Sr2PtIn3Ga4 (P-4m2)

This crystal was modelled from Sr2PtZn3Ga4 (P-4m2) by replacing Zn by In.

r2SCAN: meta-GGA DFT (our DFT code), gave the structure
PBEsol: plane-wave DFT (our DFT code), relaxed for itself
PET-OMat-S: machine-learned potential, relaxed for itself
MS-B86bl: meta-GGA DFT (VASP), relaxed for itself

Computing times, on virtual CPUs of a shared AMD EPYC server
Method | k-points | One run
r2SCAN (our DFT code) | 7×7×3 | 81 s on 1 CPU
r2SCAN (VASP) | 7×7×3 | not given
PBEsol (our DFT code) | 7×7×3 | 32 s on 1 CPU
MS-B86bl (VASP) | 7×7×3 | not given
r2SCAN+SOC (our DFT code) | 7×7×3 | 78 s on 2 CPUs
HISS (our DFT code) | 7×7×3 | 1.7 min on 6 CPUs
HSE06 (our DFT code) | 7×7×3 | 1.8 min on 6 CPUs
PET-OMat-S | n/a | under 1 s on 1 CPU
One run is the wall time to compute the 10-atom cell from scratch, at fixed geometry with those k-points, plus any analysis of its bands, orbitals and charges, which differs between methods.

A machine-learned potential finds that this structure, once disturbed, distorts and gains at least 15 meV per atom. MS-B86bl is a meta-GGA “made simple”, meant for molecules on metals. The density of states is a broadened average over interpolated bands, and can be 20% or more from the value at the Fermi level itself.

Method | Formation energy (eV/atom) | Volume per atom (Å³) | Density of states at E_F (states/eV per atom) | Highest phonon at Γ (cm⁻¹)
r2SCAN | −0.499 | 23.35 | 0.30 | n/a
PBEsol | −0.435 | 22.80 | 0.34 | 205
PET-OMat-S | −0.414 | 24.22 | n/a | 188
MS-B86bl | −0.442 | 23.56 | 0.33 | n/a

It has no band gap in r2SCAN. It has none in HISS or HSE06 either. With 9×9×4 k-points in place of 7×7×3, r2SCAN gives a density of states at E_F of 0.37 states/eV per atom.

At 0 K, PBEsol finds it unstable, with imaginary vibration at the zone centre (down to 34i cm⁻¹).

The crystal is tetragonal (P-4m2). Its primitive cell in POSCAR format:
Sr2PtIn3Ga4
1.0
4.5698 0 0
0 4.5698 0
0 0 11.1829
In Ga Sr Pt
3 4 2 1
Direct
0.5 0.5 0
0 0.5 0.6378
0.5 0 0.3622
0.5 0.5 0.5
0 0 0.5
0 0.5 0.8785
0.5 0 0.1215
0 0.5 0.2401
0.5 0 0.7599
0 0 0